Crystal record: Rb2AuMnCl6 (P-3m1)

This crystal was derived from Cs2CuMnCl6 (P3m1; itself made from CsCuCl3 by substitution) by replacing Cu by Au, then replacing Cs by Rb.

How was it computed?
PBE: plane-wave DFT (Quantum ESPRESSO), gave the structure
MACE-MPA-0: machine-learned potential, relaxed for itself
r2SCAN: meta-GGA DFT (VASP), at the PBE geometry

Computing times, on virtual CPUs of a shared server
Method | k-points | One run
PBE (Quantum ESPRESSO) | 6×6×6 | 2.4 min on 16 CPUs
r2SCAN (VASP) | 6×6×6 | not given
MACE-MPA-0 | n/a | under 1 s on 1 CPU
One run is the wall time to compute the 10-atom cell from scratch, at fixed geometry with those k-points, plus any analysis of its bands, orbitals and charges, which differs between methods.

A machine-learned potential finds that this structure, once disturbed, distorts and gains at least 103 meV per atom. The density of states is a broadened average over interpolated bands, and can be 20% or more from the value at the Fermi level itself. PBE often misses the gap of magnetic compounds like this one. The formation energy's elemental references include antiferromagnetic fcc Mn. The spins were started parallel, and another order may lie lower.

Where are the atoms?
{"space_group": "P-3m1 (No. 164)", "abc_angstrom": [7.181, 7.181, 6.352], "angles": [90, 90, 120], "sites": [["Cl", "6i", 0.1633, 0.3266, 0.2255], ["Mn", "1a", 0, 0, 0], ["Au", "1b", 0, 0, 0.5], ["Rb", "2d", 0.6667, 0.3333, 0.2407]]}

What does the calculation predict?
Property | Method and value
Formation energy (eV/atom) | PBE gives −1.205, MACE-MPA-0 gives −1.313
Spin moment per atom (μB) | PBE gives 0.40, r2SCAN gives 0.40
Volume per atom (Å³) | PBE gives 28.36, MACE-MPA-0 gives 28.73
Density of states at E_F (states/eV per atom) | PBE gives 0.49, r2SCAN gives 0.40

It has no band gap in PBE, and the states at the Fermi level are mainly Cl p and Au d.

What is known of its stability?
At 0 K, MACE-MPA-0 finds it unstable, with imaginary vibration at the zone centre (down to 79i cm⁻¹).